Computed properties of Ca8InN4 (R-3m)

Ca8InN4 was modelled from Sr8AuN4 (R-3m) by replacing Au by In, then replacing Sr by Ca.

How was it computed?
We optimised the atoms and lattice with plane-wave r2SCAN in VASP, keeping the symmetry. For comparison we relaxed it with PBEsol (VASP) and the machine-learned potential PET-OMat-S.

Computing times, on virtual CPUs of a shared Intel Xeon server
Method | k-points | One run
r2SCAN (VASP) | 5×5×5 | 3.2 min on 12 CPUs
PBEsol (VASP) | 5×5×5 | 1.8 min on 6 CPUs
TM (VASP) | 5×5×5 | 6 min on 4 CPUs
PET-OMat-S | n/a | under 1 s on 1 CPU
One run is the wall time to compute the 13-atom cell from scratch, at fixed geometry with those k-points, plus any analysis of its bands, orbitals and charges, which differs between methods.

The density of states is a broadened average over interpolated bands, and can be 20% or more from the value at the Fermi level itself. A review of the runs doubts the density of states, as the average over energy may be far from the value at the Fermi level itself, and can even change the other way.

What does the calculation predict?
Property | r2SCAN | PBEsol | PET-OMat-S
Formation energy (eV/atom) | −0.802 | −0.740 | −0.706
Volume per atom (Å³) | 26.08 | 25.28 | 26.80
Bulk modulus (GPa) | n/a | n/a | 26
Density of states within 0.4 eV of E_F (states/eV per atom) | 0.37 | 0.39 | n/a

It has no band gap in r2SCAN, and the states at the Fermi level are mainly In p and Ca d.

What is known of its stability?
At 0 K, PET-OMat-S finds no imaginary vibration at the zone centre.

Where are the atoms?
The crystal is trigonal (R-3m). Its primitive cell in POSCAR format:
Ca8InN4
1.0
3.6182 7.4749 2.0889
0 7.4749 -4.1779
-3.6182 7.4749 2.0889
N Ca In
4 8 1
Direct
0.5 0.5 0.5
0 0 0.5
0.5 0 0
0 0.5 0
0.223 0.223 0.223
0.777 0.777 0.777
0.7243 0.2171 0.7243
0.2757 0.7829 0.2757
0.7243 0.7243 0.2171
0.2757 0.2757 0.7829
0.2171 0.7243 0.7243
0.7829 0.2757 0.2757
0 0 0